Relaxed structures from a DFT study of interstitial Si in ZrO2 (P42/nmc)

They can include metastable forms and reference structures, such as a clean host or a free molecule. Learned potentials proposed many of the starting structures, and made any amorphous part.

A periodic cell (O40SiZr20, charge +2), relaxed in r2SCAN:
61
Lattice="3.6008 7.2017 -5.2272 3.6008 7.2017 5.2272 7.2017 -3.6008 -5.2272" pbc="T T T"
O 9.952 2.631 -8.023
Zr 11.633 6.418 -7.727
O 8.208 4.517 -7.619
Zr 6.45 4.407 -6.49
Zr 9.874 4.177 -6.412
O 10.194 6.185 -5.907
O 9.85 2.483 -5.367
O 6.338 2.668 -5.372
O 6.346 6.169 -5.385
O 13.482 9.771 -5.384
O 4.486 4.404 -5.063
Si 8.024 -1.049 -4.96
O 8.229 4.425 -4.98
O 7.965 0.751 -4.877
O 8.118 8.057 -4.948
O 11.374 8.088 -4.798
Zr 11.666 6.192 -4.082
Zr 8.136 2.507 -3.863
Zr 4.588 2.646 -3.862
Zr 4.504 6.231 -3.917
Zr 8.055 6.221 -3.883
Zr 11.733 9.801 -3.904
Zr 8.189 9.87 -3.85
O 9.872 6.39 -3.089
O 6.382 10.309 -3.101
O 6.094 -0.284 -3.006
O 10.002 2.625 -2.81
O 6.333 2.677 -2.77
O 6.336 6.296 -2.774
O 9.935 9.904 -2.753
O 4.603 4.497 -2.45
O 8.135 4.462 -2.411
O 8.322 11.762 -2.417
O 4.498 7.944 -2.346
O 8.048 8.185 -2.332
O 4.298 1.369 -2.183
O 11.7 8.25 -2.236
O 8.142 1.216 -2.04
Zr 2.786 4.415 -1.458
Zr 9.909 4.273 -1.373
Zr 2.61 0.665 -1.345
Zr 6.357 4.412 -1.346
Zr 9.922 8.159 -1.348
Zr 6.576 11.719 -1.341
Zr 6.128 1.046 -1.193
Zr 6.354 7.851 -1.209
O 5.89 9.843 -0.69
O 2.251 2.605 -0.618
O 10.125 6.205 -0.538
O 6.324 6.106 -0.151
O 6.303 2.802 -0.109
O 0.87 0.72 0.06
O 4.391 4.36 0.147
O 8.286 4.459 0.201
O 4.506 7.885 0.211
O 7.972 8.064 0.262
Zr 4.548 6.137 1.27
Zr 8.118 6.178 1.277
O 6.264 10.26 1.956
O 6.413 6.347 2.404
O 4.512 8.119 2.739

A periodic cell (O40SiZr20, charge +4), relaxed in r2SCAN:
61
Lattice="3.6008 7.2017 -5.2272 3.6008 7.2017 5.2272 7.2017 -3.6008 -5.2272" pbc="T T T"
O 9.842 2.617 -8.063
O 7.987 4.475 -7.702
Zr 6.302 4.513 -6.472
Zr 9.743 4.47 -6.467
Si 8.081 -0.941 -5.896
O 6.389 2.661 -5.464
O 6.213 6.339 -5.463
O 9.992 6.294 -5.51
O 13.616 9.957 -5.451
O 9.781 2.582 -5.449
O 8.084 4.49 -5.062
O 8.095 8.123 -5.081
O 4.53 4.487 -5.046
O 11.746 8.132 -4.755
O 8.004 0.505 -4.719
Zr 4.544 2.673 -3.963
Zr 8.059 6.291 -3.962
Zr 11.736 10.017 -4.025
Zr 8.089 2.589 -3.93
Zr 11.702 6.261 -3.893
Zr 4.505 6.391 -3.927
Zr 8.185 9.848 -3.873
Zr 8.114 -0.922 -3.206
O 9.789 6.162 -2.99
O 2.83 2.687 -2.934
O 9.986 9.674 -2.865
O 6.174 -1.028 -2.765
O 6.295 2.594 -2.845
O 9.964 2.731 -2.848
O 6.305 6.346 -2.848
O 6.447 9.919 -2.728
O 4.598 0.838 -2.465
O 7.991 4.371 -2.544
O 4.59 4.558 -2.532
O 8.05 8.07 -2.457
O 8.215 11.663 -2.466
O 8.161 0.936 -2.156
O 4.464 8.014 -2.149
O 11.69 7.533 -1.921
Zr 9.69 4.399 -1.465
Zr 2.913 0.83 -1.399
Zr 2.901 4.537 -1.44
Zr 6.295 4.475 -1.378
Zr 9.724 8.163 -1.356
Zr 6.298 0.946 -1.216
Zr 6.331 8.012 -1.217
Zr 6.468 11.68 -1.216
O 9.959 6.253 -0.478
O 2.594 2.69 -0.42
O 6.348 2.742 -0.205
O 6.266 6.203 -0.211
O 6.256 9.863 -0.245
O 4.439 4.384 0.093
O 8.163 4.549 0.082
O 8.12 8.042 0.154
O 0.902 1.246 0.519
O 4.485 8.004 0.472
Zr 4.48 6.129 1.212
Zr 8.041 6.293 1.329
O 6.235 6.45 2.372
O 4.511 8.587 3.319

A periodic cell (O40SiZr20), relaxed in r2SCAN:
61
Lattice="3.6008 7.2017 -5.2272 3.6008 7.2017 5.2272 7.2017 -3.6008 -5.2272" pbc="T T T"
O 9.821 2.618 -8.104
O 7.998 4.389 -7.707
Zr 11.702 6.271 -7.012
Zr 9.737 4.368 -6.58
Zr 6.304 4.477 -6.544
O 9.871 6.308 -5.556
O 9.893 2.645 -5.454
O 6.25 2.673 -5.527
O 6.354 6.275 -5.528
O 13.506 9.897 -5.455
O 8.098 4.441 -5.051
O 8.057 8.168 -5.093
O 8.066 0.864 -4.974
O 4.505 4.5 -5.045
O 11.704 8.002 -5.025
Si 8.099 -0.931 -4.578
Zr 4.454 2.642 -4.043
Zr 8.161 6.299 -4.043
Zr 11.679 9.847 -4.033
Zr 8.128 2.625 -3.888
Zr 4.482 6.318 -3.886
Zr 8.095 9.904 -3.89
Zr 11.716 6.273 -3.833
O 6.223 2.728 -2.938
O 9.987 2.722 -2.877
O 2.725 2.77 -2.889
O 6.385 6.216 -2.941
O 9.894 6.165 -2.905
O 9.885 9.796 -2.895
O 6.131 -0.922 -2.761
O 6.487 9.855 -2.738
O 4.417 0.988 -2.491
O 8.199 7.943 -2.49
O 8.209 11.757 -2.473
O 8.116 4.387 -2.412
O 4.499 4.565 -2.403
O 11.681 8.04 -2.393
O 8.111 1.17 -2.291
O 4.499 7.773 -2.294
Zr 2.684 0.832 -1.351
Zr 6.157 1.02 -1.387
Zr 9.899 4.44 -1.357
Zr 2.719 4.501 -1.354
Zr 6.313 4.477 -1.415
Zr 6.457 7.93 -1.394
Zr 6.471 11.776 -1.351
Zr 9.93 8.116 -1.35
O 2.408 2.679 -0.295
O 6.369 2.752 -0.27
O 6.229 6.2 -0.272
O 10.19 6.264 -0.3
O 6.311 9.842 -0.306
O 8.143 7.984 0.133
O 0.922 0.877 0.248
O 4.386 4.417 0.189
O 8.207 4.528 0.177
O 4.476 8.146 0.196
Zr 4.53 6.305 1.198
Zr 8.119 6.243 1.334
O 6.326 6.345 2.33
O 4.535 8.1 2.829

A periodic cell (O40SiZr20, charge +1, atomic moments summing to 0.8 μB), relaxed in r2SCAN:
61
Lattice="3.6008 7.2017 -5.2272 3.6008 7.2017 5.2272 7.2017 -3.6008 -5.2272" pbc="T T T"
O 9.941 2.613 -8.063
O 8.185 4.502 -7.639
Zr 11.565 6.394 -7.598
Zr 6.44 4.388 -6.494
Zr 9.87 4.189 -6.444
O 10.045 6.147 -5.803
O 9.869 2.486 -5.385
O 6.306 2.657 -5.391
O 6.349 6.165 -5.426
O 13.487 9.776 -5.411
O 4.481 4.4 -5.082
O 8.182 4.385 -4.993
O 7.954 0.785 -4.882
O 8.088 8.07 -4.94
Si 8.03 -1.017 -4.845
O 11.351 8.064 -4.802
Zr 11.668 6.183 -4.047
Zr 8.155 2.518 -3.866
Zr 4.586 2.644 -3.872
Zr 4.521 6.226 -3.922
Zr 8.106 6.209 -3.944
Zr 11.719 9.795 -3.927
Zr 8.178 9.873 -3.857
O 6.04 -0.291 -2.981
O 9.879 6.371 -3.036
O 6.387 10.234 -3.048
O 6.336 2.701 -2.804
O 10.039 2.653 -2.833
O 6.386 6.268 -2.833
O 9.929 9.89 -2.76
O 4.612 4.515 -2.454
O 8.331 11.765 -2.451
O 8.167 4.441 -2.419
O 4.528 7.862 -2.323
O 8.076 8.166 -2.328
O 4.282 1.427 -2.175
O 11.702 8.25 -2.241
O 8.177 1.255 -2.059
Zr 2.79 4.412 -1.464
Zr 9.934 4.297 -1.361
Zr 6.385 4.397 -1.371
Zr 6.579 11.726 -1.385
Zr 2.628 0.693 -1.324
Zr 6.367 7.863 -1.257
Zr 9.933 8.139 -1.339
Zr 6.157 1.019 -1.211
O 5.868 9.845 -0.663
O 2.248 2.628 -0.57
O 10.121 6.21 -0.477
O 6.319 6.112 -0.199
O 6.327 2.814 -0.112
O 0.885 0.738 0.109
O 4.389 4.357 0.139
O 8.288 4.46 0.188
O 4.498 7.907 0.228
O 7.965 8.065 0.262
Zr 4.564 6.136 1.236
Zr 8.112 6.18 1.262
O 6.263 10.289 1.958
O 6.408 6.388 2.373
O 4.53 8.165 2.773

A periodic cell (O40SiZr20, charge +3, atomic moments summing to 0.7 μB), relaxed in r2SCAN:
61
Lattice="3.6008 7.2017 -5.2272 3.6008 7.2017 5.2272 7.2017 -3.6008 -5.2272" pbc="T T T"
O 9.847 2.626 -8.081
O 8.006 4.472 -7.685
Zr 6.302 4.505 -6.47
Zr 9.754 4.475 -6.456
Si 8.084 -0.939 -5.901
O 9.754 2.582 -5.464
O 10.005 6.295 -5.498
O 13.644 9.96 -5.462
O 6.392 2.658 -5.449
O 6.211 6.328 -5.45
O 8.083 4.499 -5.064
O 8.104 8.117 -5.08
O 4.529 4.47 -5.05
O 8 0.509 -4.716
O 11.765 8.14 -4.745
Zr 4.549 2.657 -3.957
Zr 8.052 6.303 -3.957
Zr 11.707 10.042 -4.03
Zr 8.099 2.587 -3.938
Zr 11.704 6.263 -3.892
Zr 4.5 6.38 -3.933
Zr 8.237 9.893 -3.864
Zr 8.112 -0.926 -3.21
O 9.787 6.165 -2.985
O 2.83 2.704 -2.936
O 9.959 2.724 -2.863
O 6.174 -1.013 -2.75
O 6.297 2.598 -2.842
O 6.303 6.344 -2.844
O 10.024 9.639 -2.823
O 6.443 9.924 -2.721
O 7.987 4.375 -2.558
O 4.587 0.857 -2.466
O 4.6 4.562 -2.549
O 8.049 8.059 -2.456
O 8.194 11.673 -2.447
O 8.153 0.936 -2.153
O 4.467 8.014 -2.146
O 11.686 7.534 -1.92
Zr 9.697 4.392 -1.487
Zr 2.897 4.547 -1.467
Zr 2.918 0.838 -1.372
Zr 6.299 4.472 -1.381
Zr 9.71 8.146 -1.342
Zr 6.281 0.928 -1.229
Zr 6.339 8.022 -1.225
Zr 6.452 11.674 -1.209
O 9.975 6.241 -0.476
O 2.587 2.705 -0.429
O 6.354 2.728 -0.218
O 6.263 6.212 -0.218
O 6.238 9.856 -0.239
O 4.411 4.381 0.044
O 8.188 4.554 0.039
O 8.109 8.041 0.156
O 0.927 1.241 0.521
O 4.472 7.996 0.481
Zr 4.507 6.098 1.204
Zr 7.987 6.25 1.347
O 6.2 6.488 2.412
O 4.516 8.593 3.317

A periodic cell (O40SiZr20, charge +4), relaxed in r2SCAN:
61
Lattice="3.6008 7.2017 -5.2272 3.6008 7.2017 5.2272 7.2017 -3.6008 -5.2272" pbc="T T T"
O 9.852 2.674 -8.021
O 8.112 4.533 -7.654
Zr 6.31 4.507 -6.544
Zr 9.914 4.494 -6.539
O 6.332 6.262 -5.603
O 6.27 2.708 -5.427
O 9.939 2.692 -5.427
O 9.834 6.377 -5.441
O 13.66 10.025 -5.394
O 8.077 0.95 -5.061
O 8.131 4.447 -5.061
O 11.757 8.196 -5.069
O 4.461 4.459 -5.004
O 4.897 8.092 -4.767
O 7.713 8.11 -4.764
Zr 7.934 -0.747 -3.969
Zr 8.105 2.7 -3.994
Zr 8.274 6.145 -3.971
Zr 4.594 2.641 -3.904
Zr 4.348 6.132 -3.884
Zr 11.763 6.392 -3.945
Si 6.304 8.098 -3.915
Zr 11.701 9.903 -3.858
Zr 8.255 10.075 -3.888
O 6.313 6.681 -3.082
O 6.293 9.514 -3.08
O 2.742 2.689 -2.943
O 6.263 -0.861 -2.848
O 6.398 2.648 -2.784
O 9.811 2.754 -2.783
O 9.944 6.26 -2.849
O 9.951 9.923 -2.795
O 8.227 0.746 -2.461
O 7.983 4.654 -2.46
O 4.58 4.57 -2.413
O 11.697 8.068 -2.426
O 8.027 11.632 -2.414
O 4.558 0.937 -2.306
O 4.472 8.072 -2.251
O 8.134 8.12 -2.247
Zr 2.703 0.899 -1.5
Zr 6.431 0.861 -1.421
Zr 9.779 4.54 -1.421
Zr 2.696 4.495 -1.315
Zr 9.895 8.109 -1.312
Zr 6.267 4.376 -1.205
Zr 6.343 11.83 -1.204
Zr 6.305 8.102 -1.112
O 2.686 2.74 -0.371
O 6.341 6.248 -0.313
O 6.265 9.957 -0.313
O 6.147 2.579 -0.17
O 9.976 6.225 -0.214
O 8.051 4.406 0.157
O 4.546 4.545 0.223
O 4.509 8.14 0.321
O 8.094 8.062 0.323
Zr 8.046 6.208 1.281
Zr 4.412 6.36 1.325
O 6.265 6.31 2.282
O 4.451 8.067 2.921

A periodic cell (O40SiZr20), relaxed in r2SCAN:
61
Lattice="3.6008 7.2017 -5.2272 3.6008 7.2017 5.2272 7.2017 -3.6008 -5.2272" pbc="T T T"
O 9.909 3.139 -8.402
O 7.971 4.602 -7.697
Zr 9.814 4.512 -6.728
Zr 6.286 4.534 -6.501
O 10.292 2.727 -5.822
O 6.112 6.325 -5.565
O 6.103 2.657 -5.394
O 10.044 6.262 -5.437
O 8.099 4.196 -5.217
O 8.189 0.962 -5.097
O 4.42 4.565 -5.053
O 11.672 8.26 -5.064
O 8.125 8.044 -4.716
Zr 4.385 2.819 -3.97
Zr 4.517 6.352 -4.021
Zr 11.813 6.535 -3.982
Zr 11.663 10.026 -3.985
Zr 7.798 2.615 -3.872
Zr 8.097 9.957 -3.891
Zr 8.109 -0.849 -3.825
Zr 9.62 4.834 -3.817
Si 7.91 6.87 -3.527
O 9.812 2.57 -3.268
O 6.33 6.593 -2.988
O 6.255 -0.85 -2.791
O 2.684 2.708 -2.761
O 6.073 2.675 -2.767
O 9.897 9.875 -2.815
O 6.335 9.976 -2.833
O 4.492 4.683 -2.489
O 10.252 6.489 -2.547
O 11.931 8.4 -2.46
O 8 0.919 -2.408
O 8.118 11.743 -2.44
O 8.09 4.271 -2.317
O 4.517 8.327 -2.345
O 8.146 8.005 -2.197
O 4.414 0.777 -2.136
Zr 2.485 0.876 -1.388
Zr 10.145 8.189 -1.383
Zr 6.284 11.835 -1.43
Zr 6.281 4.456 -1.328
Zr 6.223 0.832 -1.195
Zr 2.791 4.44 -1.241
Zr 6.212 8.175 -1.196
Zr 9.824 4.768 -1.046
O 9.888 2.798 -0.436
O 6.151 6.283 -0.377
O 6.24 10.082 -0.27
O 2.733 2.653 -0.191
O 6.261 2.72 -0.214
O 9.784 6.584 -0.03
O 0.819 1.045 0.227
O 4.519 4.414 0.173
O 8.014 4.643 0.218
O 4.588 8.189 0.367
O 7.691 8.189 0.462
Zr 4.553 6.243 1.176
Zr 8.067 6.43 1.401
O 6.23 6.379 2.319
O 4.277 7.959 2.842

A periodic cell (O40SiZr20, charge +3, atomic moments summing to 0.8 μB), relaxed in r2SCAN:
61
Lattice="3.6008 7.2017 -5.2272 3.6008 7.2017 5.2272 7.2017 -3.6008 -5.2272" pbc="T T T"
O 9.802 2.738 -8.165
O 7.928 4.567 -7.746
Zr 9.778 4.492 -6.919
Zr 6.3 4.632 -6.426
O 10.027 2.883 -5.55
O 10.177 6.13 -5.567
O 5.949 6.422 -5.592
O 13.579 9.901 -5.469
O 6.277 2.715 -5.423
O 8.139 0.948 -5.091
O 4.497 4.498 -5.058
O 8.058 4.533 -5.12
O 11.633 8.224 -5.061
O 8.002 7.984 -4.744
Zr 9.774 4.67 -3.965
Zr 4.552 6.316 -3.958
Zr 11.553 9.937 -3.959
Zr 8.154 -0.779 -3.929
Zr 7.914 2.633 -3.921
Zr 4.485 2.809 -3.92
Zr 11.864 6.533 -3.931
Zr 8.053 9.987 -3.94
Si 7.933 7.094 -3.383
O 10.019 2.67 -3.028
O 6.584 6.268 -3.034
O 9.448 6.546 -3.038
O 6.29 -0.907 -2.914
O 9.844 9.781 -2.867
O 2.786 2.813 -2.784
O 6.206 2.752 -2.816
O 6.256 10.025 -2.829
O 8.17 11.685 -2.483
O 8.043 0.987 -2.429
O 8.266 4.263 -2.36
O 4.565 4.733 -2.441
O 11.689 8.075 -2.416
O 11.404 4.988 -2.282
O 4.551 7.994 -2.347
O 4.473 0.839 -2.18
O 7.948 8.262 -2.192
Zr 2.56 0.997 -1.35
Zr 6.397 4.457 -1.399
Zr 6.336 11.798 -1.415
Zr 2.76 4.598 -1.338
Zr 9.958 8.214 -1.312
Zr 6.299 0.808 -1.244
Zr 6.14 8.205 -1.077
Zr 9.859 4.576 -0.958
O 6.206 2.69 -0.252
O 6.293 6.276 -0.314
O 2.696 2.735 -0.216
O 9.731 6.481 -0.23
O 6.19 10.064 -0.198
O 4.473 4.447 0.083
O 8.046 4.535 0.219
O 0.779 1.029 0.333
O 7.887 8.224 0.381
O 4.674 8.098 0.542
Zr 4.643 6.095 1.197
Zr 8.034 6.429 1.324
O 6.224 6.49 2.367

A periodic cell (O96SiZr48, charge +2), relaxed in r2SCAN:
145
Lattice="0 -7.2017 10.4544 7.2017 -10.8025 0 7.2017 10.8025 0" pbc="T T T"
O 0.892 0.847 0.125
O 4.547 -6.328 0.204
O 8.115 -6.253 0.188
O 11.832 0.982 0.245
O 4.441 4.45 0.2
O 8.105 4.492 0.245
O 8.09 8.11 0.243
Si 8.104 -8.136 0.339
O 4.483 -2.692 0.269
O 8.111 -2.686 0.28
O 11.733 -2.686 0.266
O 8.113 0.889 0.272
O 4.379 0.974 0.251
Zr 4.495 -4.509 1.282
Zr 8.112 -4.512 1.331
Zr 11.738 -4.505 1.254
Zr 0.907 -0.894 1.32
Zr 4.502 -0.892 1.279
Zr 8.133 -0.905 1.305
Zr 11.732 -0.885 1.268
Zr 4.581 2.707 1.332
Zr 8.126 2.686 1.271
Zr 11.662 2.723 1.33
Zr 8.122 6.306 1.263
O 6.18 -7.622 2.198
O 10.049 -7.762 2.256
O 9.961 -4.488 2.347
O 2.671 -4.312 2.292
O 6.329 -0.833 2.324
O 9.926 -0.831 2.333
O 6.358 6.464 2.282
O 6.276 -4.457 2.364
O 2.728 -0.803 2.36
O 13.482 -0.844 2.378
O 6.351 2.727 2.395
O 9.896 2.74 2.393
Zr 8.078 -7.991 2.815
O 8.123 4.577 2.842
O 4.681 4.676 2.833
O 4.356 -6.087 2.88
O 8.121 -2.657 2.873
O 0.908 -2.552 2.878
O 4.516 -2.595 2.874
O 11.698 -2.647 2.876
O 8.13 0.934 2.878
O 4.526 0.96 2.892
O 11.734 0.992 2.883
O 8.093 -10.033 2.983
O 8.125 -5.964 3.127
Zr 2.657 -6.349 3.946
Zr 10.139 -6.144 3.881
Zr 2.711 -2.768 3.897
Zr 13.514 -2.794 3.869
Zr 9.922 -2.665 3.928
Zr 6.307 -2.618 3.895
Zr 6.353 0.913 3.894
Zr 9.92 0.901 3.897
Zr 6.397 4.45 3.936
Zr 6.22 -10.141 4.04
Zr 6.13 -6.103 3.963
Zr 2.803 0.721 3.996
O 6.599 -8.134 4.591
O 9.507 -8.078 4.64
O 2.757 -4.556 4.925
O 13.438 -4.561 4.916
O 9.862 -4.456 5.001
O 6.225 -4.351 5.003
O 2.672 -0.977 5.02
O 9.981 -0.858 4.964
O 6.204 -0.839 4.964
O 6.277 2.678 5.019
O 9.935 2.674 5.019
O 6.27 -11.857 5.054
O 0.908 -2.784 5.449
O 8.102 4.46 5.444
O 4.635 -9.898 5.512
O 4.612 -6.358 5.484
O 11.578 -6.373 5.458
O 4.435 -2.68 5.495
O 11.65 -2.735 5.496
O 8.091 -2.633 5.476
O 4.318 0.946 5.515
O 8.1 0.888 5.468
O 8.035 -10.014 5.561
O 7.86 -6.227 5.639
Zr 8.07 -8.106 6.438
Zr 8.088 -11.796 6.534
Zr 0.897 -4.529 6.542
Zr 4.5 -4.475 6.517
Zr 8.08 -4.462 6.536
Zr 11.676 -4.515 6.527
Zr 4.486 -0.918 6.547
Zr 8.099 2.672 6.532
Zr 4.442 -8.123 6.597
Zr 11.741 -8.116 6.613
Zr 11.685 -0.954 6.553
Zr 8.088 -0.886 6.558
O 6.284 -8.126 7.47
O 9.879 -8.093 7.455
O 2.719 -4.506 7.495
O 13.47 -4.539 7.483
O 6.293 -11.709 7.625
O 9.884 -11.701 7.613
O 2.675 -8.111 7.617
O 6.274 -4.489 7.62
O 9.892 -4.501 7.607
O 6.292 -0.867 7.568
O 9.887 -0.903 7.578
O 6.319 2.697 7.616
O 8.09 -13.523 8.046
O 0.902 -6.32 8.013
O 4.479 -9.894 8.112
O 8.094 -9.876 8.145
O 4.497 -6.355 8.087
O 11.688 -6.348 8.08
O 4.504 -2.661 8.065
O 8.086 -2.686 8.102
O 11.691 -2.691 8.072
O 4.497 0.935 8.111
O 8.099 0.9 8.099
O 8.094 -6.303 8.153
Zr 6.29 -13.386 9.11
Zr 6.3 -9.877 9.135
Zr 9.88 -9.88 9.135
Zr 2.692 -6.4 9.096
Zr 13.509 -6.391 9.091
Zr 6.303 -6.285 9.12
Zr 9.88 -6.283 9.121
Zr 6.289 -2.741 9.135
Zr 9.892 -2.727 9.133
Zr 2.696 -2.596 9.098
Zr 2.693 -9.933 9.169
Zr 6.296 0.868 9.166
O 6.624 -15.295 9.954
O 2.379 -4.502 9.957
O 6.285 -11.658 10.218
O 9.937 -11.659 10.204
O 2.717 -8.135 10.212
O 6.243 -8.072 10.153
O 9.962 -8.071 10.155
O 13.475 -8.128 10.206
O 6.322 -4.518 10.225
O 9.887 -4.51 10.221
O 6.271 -0.939 10.165
O 9.914 -0.932 10.175

A periodic cell (O96SiZr48, charge +4), relaxed in r2SCAN:
145
Lattice="0 -7.2017 10.4544 7.2017 -10.8025 0 7.2017 10.8025 0" pbc="T T T"
O 4.556 -6.323 0.183
O 4.495 -2.689 0.213
O 8.104 -2.707 0.239
O 11.698 -2.707 0.207
O 4.448 0.94 0.176
O 8.109 0.902 0.224
O 11.755 0.925 0.176
O 4.454 4.471 0.169
O 8.111 4.511 0.225
O 8.113 8.118 0.243
O 8.075 -9.54 0.412
O 8.047 -6.657 0.403
Zr 4.484 -4.484 1.294
Zr 8.109 -4.526 1.287
Zr 11.733 -4.496 1.284
Zr 0.901 -0.851 1.284
Zr 4.51 -0.901 1.291
Zr 8.109 -0.918 1.27
Zr 11.702 -0.914 1.284
Zr 4.595 2.707 1.302
Zr 8.114 2.705 1.281
Zr 11.632 2.703 1.294
Zr 8.111 6.333 1.276
Zr 8.113 -8.092 1.919
O 6.294 -4.556 2.315
O 9.923 -4.556 2.308
O 2.683 -4.453 2.3
O 9.892 -0.951 2.321
O 6.324 -0.95 2.322
O 2.708 -0.825 2.305
O 13.503 -0.84 2.304
O 6.323 2.684 2.333
O 9.903 2.686 2.332
O 6.331 6.349 2.288
O 6.169 -8.092 2.44
O 10.052 -8.09 2.438
O 4.44 -6.259 2.815
O 8.109 -2.793 2.811
O 4.496 -2.697 2.809
O 11.719 -2.703 2.806
O 4.561 0.86 2.809
O 8.111 0.885 2.811
O 11.657 0.854 2.809
O 4.583 4.539 2.806
O 0.907 -2.604 2.861
O 8.112 4.482 2.864
O 8.105 -9.896 2.988
O 8.112 -6.295 3.001
Zr 6.202 -9.921 3.936
Zr 2.685 -6.313 3.919
Zr 6.2 -6.271 3.936
Zr 10.027 -6.273 3.931
Zr 2.706 -2.71 3.893
Zr 6.302 -2.701 3.855
Zr 9.913 -2.702 3.853
Zr 13.509 -2.705 3.884
Zr 2.807 0.878 3.938
Zr 6.334 0.864 3.874
Zr 9.887 0.863 3.875
Zr 6.339 4.489 3.918
O 6.32 -11.697 4.945
O 2.643 -4.504 4.877
O 6.294 -4.484 4.939
O 9.924 -4.487 4.936
O 13.59 -4.502 4.862
O 2.698 -0.894 4.944
O 6.266 -0.926 4.931
O 9.954 -0.927 4.932
O 6.344 2.655 4.93
O 9.885 2.653 4.933
O 6.279 -8.091 4.981
O 9.936 -8.086 4.979
O 4.523 -9.913 5.444
O 4.49 -6.305 5.418
O 11.732 -6.308 5.411
O 4.48 -2.703 5.412
O 8.112 -2.703 5.421
O 11.742 -2.708 5.413
O 8.113 0.82 5.395
O 4.495 0.893 5.435
O 8.112 -9.857 5.47
O 8.105 -6.289 5.511
O 0.909 -2.672 5.584
O 8.115 4.456 5.582
Zr 8.105 -11.593 6.441
Zr 8.108 2.565 6.415
Zr 4.545 -8.11 6.494
Zr 8.104 -8.073 6.508
Zr 11.656 -8.113 6.494
Zr 0.905 -4.503 6.496
Zr 4.57 -4.487 6.456
Zr 8.111 -4.5 6.482
Zr 11.647 -4.489 6.457
Zr 4.543 -0.919 6.472
Zr 8.114 -0.949 6.493
Zr 11.684 -0.927 6.473
O 13.398 -4.588 7.395
O 2.824 -4.485 7.427
O 6.335 -11.86 7.549
O 9.878 -11.855 7.542
O 2.667 -7.935 7.531
O 6.341 -0.824 7.53
O 9.89 -0.839 7.537
O 6.343 2.846 7.528
O 6.33 -8.182 7.576
O 9.875 -8.205 7.57
O 6.349 -4.5 7.577
O 9.871 -4.5 7.577
O 4.635 -6.35 7.999
O 11.563 -6.381 7.997
O 8.111 -2.658 8.046
O 11.601 -2.675 8.004
O 4.639 -2.648 7.996
O 8.115 0.984 8.048
O 8.098 -10.011 8.087
O 4.498 -9.891 8.06
O 8.109 -6.345 8.076
O 4.511 0.897 8.057
O 8.089 -14.022 8.455
O 0.911 -5.79 8.466
Zr 2.926 -6.397 9.039
Zr 13.279 -6.409 9.022
Zr 2.926 -2.603 9.033
Zr 6.097 -13.374 9.072
Zr 2.697 -9.925 9.123
Zr 6.31 -9.856 9.127
Zr 9.893 -9.878 9.126
Zr 6.369 -6.288 9.132
Zr 9.843 -6.297 9.143
Zr 6.375 -2.709 9.127
Zr 9.854 -2.711 9.123
Zr 6.318 0.874 9.108
Si 8.084 -15.309 9.685
O 6.358 -15.31 9.906
O 2.6 -4.493 9.946
O 6.293 -0.908 10.144
O 9.927 -0.909 10.148
O 6.367 -11.703 10.176
O 9.807 -11.738 10.158
O 2.626 -8.072 10.155
O 6.294 -8.081 10.181
O 9.913 -8.094 10.177
O 13.578 -8.088 10.152
O 6.321 -4.495 10.195
O 9.901 -4.497 10.195
